ZrSnSe4 (P21/m)

The starting structure is that of SnSe2 (P-3m1), with 1/2 of the Sn replaced by Zr in one ordered arrangement.

How was it computed?
The geometry is from HSE06+D3 (VASP, 450 eV cutoff) under symmetry constraints. Values from r2SCAN+D3(BJ) (our DFT code) and the machine-learned potential PET-OMAD-S+D3(BJ) follow a separate relaxation.

Computing times, on virtual CPUs of a shared AMD EPYC server
Method | k-points | One run
HSE06+D3 (VASP) | 2×4×2 | not given
r2SCAN+D3(BJ) (our DFT code) | 3×7×3 | 92 s on 1 CPU
r2SCAN+rVV10 (VASP) | 3×7×3 | not given
TASK (VASP) | 3×7×3 | not given
HSE12s (VASP) | 2×4×2 | not given
PET-OMAD-S+D3(BJ) | n/a | under 1 s on 1 CPU
One run is the wall time to compute the 12-atom cell from scratch, at fixed geometry with those k-points, plus any analysis of its bands, orbitals and charges, which differs between methods. Semilocal runs correct the energies, forces and stresses of HSE06+D3 (VASP) for a coarse k-mesh, and a single run's time leaves them out.

HSE06+D3 (VASP): In tests on layered crystals, this functional mostly had a layer's own lattice within 1%, but put the layers 2 to 3% too far apart. The HSE06+D3 k-mesh is coarse, which can put its gap about 0.1 eV off.

Where are the atoms?
Monoclinic, P21/m (No. 11), with a = 9.119 Å, b = 3.787 Å, c = 9.233 Å, β = 92.2°
Se 2e (0.333, 3/4, 0.408), 2e (0.574, 1/4, 0.167), 2e (0.080, 1/4, 0.665), 2e (0.164, 1/4, 0.081)
Zr 2e (0.369, 3/4, 0.112)
Sn 2e (0.127, 1/4, 0.377)

What does the calculation predict?
Property | HSE06+D3 | r2SCAN+D3(BJ) | PET-OMAD-S+D3(BJ)
Band gap (eV) | 1.30 | 0.73 | n/a
Formation energy (eV/atom) | n/a | −0.984 | −0.812
Volume per atom (Å³) | 26.55 | 26.13 | 23.40
Bulk modulus (GPa) | n/a | n/a | 43
Harmonic-mean hole mass (m_e) | n/a | 0.46 | n/a

In HSE06+D3 the gap is indirect; the valence edge is mainly Se p. rVV10 in our DFT code disagrees on the band gap, giving 0.24 eV. TASK in the program VASP disagrees on the harmonic-mean hole mass, giving 0.65 m_e.

What is known of its stability?
At 0 K, rVV10 in our DFT code finds no imaginary vibration at the zone centre.